Relaxed structures: Ba2HgZnO4

Biaxial strain was applied to Ba2HgZnO4 in the (001) plane. Positive strain is tensile. Indices refer to the conventional cell of the ordered crystal (P4/mmm). The atoms and the rest of the lattice relaxed, so that the only stress is the imposed one.

Ba2HgZnO4 (P4/mmm), relaxed in PBE (VASP):
{"group": "P4/mmm", "cell": {"a": 4.049, "c": 9.439}, "sites": [["Ba", "2h", 0.5, 0.5, 0.3065], ["Hg", "1a", 0, 0, 0], ["O", "2e", 0, 0.5, 0.5], ["O", "2g", 0, 0, 0.2132], ["Zn", "1b", 0, 0, 0.5]]}

Ba2HgZnO4 (P4/mmm), relaxed in PBE+D3 (SIESTA):
{"group": "P4/mmm", "cell": {"a": 4.025, "c": 9.331}, "sites": [["Ba", "2h", 0.5, 0.5, 0.3036], ["Hg", "1a", 0, 0, 0], ["O", "2e", 0, 0.5, 0.5], ["O", "2g", 0, 0, 0.2148], ["Zn", "1b", 0, 0, 0.5]]}

Ba2HgZnO4 (P4/mmm), -2% biaxial strain in the (001) plane, relaxed in PBE (VASP):
{"group": "P4/mmm", "cell": {"a": 3.968, "c": 9.538}, "sites": [["Ba", "2h", 0.5, 0.5, 0.3045], ["Hg", "1a", 0, 0, 0], ["O", "2e", 0, 0.5, 0.5], ["O", "2g", 0, 0, 0.2112], ["Zn", "1b", 0, 0, 0.5]]}

Ba2HgZnO4 (P4/mmm), -2% biaxial strain in the (001) plane, relaxed in PBE+D3 (SIESTA):
{"group": "P4/mmm", "cell": {"a": 3.945, "c": 9.42}, "sites": [["Ba", "2h", 0.5, 0.5, 0.3016], ["Hg", "1a", 0, 0, 0], ["O", "2e", 0, 0.5, 0.5], ["O", "2g", 0, 0, 0.213], ["Zn", "1b", 0, 0, 0.5]]}

Ba2HgZnO4 (P4/mmm), -1% biaxial strain in the (001) plane, relaxed in PBE (VASP):
{"group": "P4/mmm", "cell": {"a": 4.008, "c": 9.475}, "sites": [["Ba", "2h", 0.5, 0.5, 0.305], ["Hg", "1a", 0, 0, 0], ["O", "2e", 0, 0.5, 0.5], ["O", "2g", 0, 0, 0.2126], ["Zn", "1b", 0, 0, 0.5]]}

Ba2HgZnO4 (P4/mmm), -1% biaxial strain in the (001) plane, relaxed in PBE+D3 (SIESTA):
{"group": "P4/mmm", "cell": {"a": 3.985, "c": 9.362}, "sites": [["Ba", "2h", 0.5, 0.5, 0.3022], ["Hg", "1a", 0, 0, 0], ["O", "2e", 0, 0.5, 0.5], ["O", "2g", 0, 0, 0.2143], ["Zn", "1b", 0, 0, 0.5]]}

Ba2HgZnO4 (P4/mmm), +1% biaxial strain in the (001) plane, relaxed in PBE (VASP):
{"group": "P4/mmm", "cell": {"a": 4.089, "c": 9.377}, "sites": [["Ba", "2h", 0.5, 0.5, 0.3069], ["Hg", "1a", 0, 0, 0], ["O", "2e", 0, 0.5, 0.5], ["O", "2g", 0, 0, 0.2146], ["Zn", "1b", 0, 0, 0.5]]}

Ba2HgZnO4 (P4/mmm), +1% biaxial strain in the (001) plane, relaxed in PBE+D3 (SIESTA):
{"group": "P4/mmm", "cell": {"a": 4.065, "c": 9.28}, "sites": [["Ba", "2h", 0.5, 0.5, 0.304], ["Hg", "1a", 0, 0, 0], ["O", "2e", 0, 0.5, 0.5], ["O", "2g", 0, 0, 0.216], ["Zn", "1b", 0, 0, 0.5]]}

Ba2HgZnO4 (P4/mmm), +2% biaxial strain in the (001) plane, relaxed in PBE (VASP):
{"group": "P4/mmm", "cell": {"a": 4.13, "c": 9.318}, "sites": [["Ba", "2h", 0.5, 0.5, 0.3075], ["Hg", "1a", 0, 0, 0], ["O", "2e", 0, 0.5, 0.5], ["O", "2g", 0, 0, 0.2157], ["Zn", "1b", 0, 0, 0.5]]}

Ba2HgZnO4 (P4/mmm), +2% biaxial strain in the (001) plane, relaxed in PBE+D3 (SIESTA):
{"group": "P4/mmm", "cell": {"a": 4.106, "c": 9.229}, "sites": [["Ba", "2h", 0.5, 0.5, 0.3046], ["Hg", "1a", 0, 0, 0], ["O", "2e", 0, 0.5, 0.5], ["O", "2g", 0, 0, 0.217], ["Zn", "1b", 0, 0, 0.5]]}

Ba2HgZnO4 (P4/mmm), +2% biaxial strain in the (001) plane, other dimensions held, relaxed in PBE (VASP):
{"group": "P4/mmm", "cell": {"a": 4.13, "c": 9.439}, "sites": [["Ba", "2h", 0.5, 0.5, 0.3085], ["Hg", "1a", 0, 0, 0], ["O", "2e", 0, 0.5, 0.5], ["O", "2g", 0, 0, 0.2133], ["Zn", "1b", 0, 0, 0.5]]}

Ba2HgZnO4 (P4/mmm), +2% biaxial strain in the (001) plane, other dimensions held, relaxed in PBE+D3 (SIESTA):
{"group": "P4/mmm", "cell": {"a": 4.106, "c": 9.331}, "sites": [["Ba", "2h", 0.5, 0.5, 0.3056], ["Hg", "1a", 0, 0, 0], ["O", "2e", 0, 0.5, 0.5], ["O", "2g", 0, 0, 0.2151], ["Zn", "1b", 0, 0, 0.5]]}
